InTaAs2Cl2 (Pm)

The starting structure is that of HfSe2 (P-3m1), with Se replaced by equal parts of As and Cl and Hf replaced by equal parts of In and Ta in one ordered arrangement.

How was it computed?
Structure relaxed by PBE+D3(BJ) in the program VASP.

Computing times, on virtual CPUs of a shared server
Method | k-points | One run
PBE+D3(BJ) (VASP) | 5×8×4 | 92 s on 1 CPU
r2SCAN+rVV10 (VASP) | 5×8×4 | 5.9 min on 1 CPU
HSE06 (VASP) | 3×4×2 | 6.1 min on 1 CPU
One run is the wall time to compute the 6-atom cell from scratch, at fixed geometry with those k-points, plus any analysis of its bands, orbitals and charges, which differs between methods.

A machine-learned potential finds that this structure, once disturbed, distorts and gains at least 9 meV per atom.

Where are the atoms?
data_InTaAs2Cl2
_symmetry_space_group_name_H-M 'Pm'
_symmetry_Int_Tables_number 6
_cell_length_a 5.998
_cell_length_b 3.617
_cell_length_c 7.102
_cell_angle_alpha 90
_cell_angle_beta 93.81
_cell_angle_gamma 90
loop_
_atom_site_label
_atom_site_fract_x
_atom_site_fract_y
_atom_site_fract_z
Cl1 0.2565 0.5 0.2071
Cl2 0.2848 0 0.6203
As1 0.7392 0 0.3651
As2 0.7906 0.5 0.7763
In1 0.9194 0 0.0372
Ta1 0.0095 0.5 0.494

Ta has 3 As at 2.47 to 2.56 and 3 Cl at 2.57 to 2.60 Å; In has 3 As at 2.63 to 2.67 Å.

What is known of its stability?
At 0 K, PBE+D3(BJ) finds it unstable, with imaginary vibration at the zone centre (down to 59i cm⁻¹).

What does the calculation predict?
Formation energy (eV/atom): PBE+D3(BJ) gives −0.388
Volume per atom (Å³): PBE+D3(BJ) gives 25.62
Highest TO phonon at Γ (cm⁻¹): PBE+D3(BJ) gives 249

It has no band gap in PBE+D3(BJ). Local-orbital optB88-vdW in the program CP2K disagrees on the formation energy, giving −0.538 eV/atom. The machine-learned potential MACE-MPA-0+D3(BJ) has no result, as it relaxes the parent to another structure.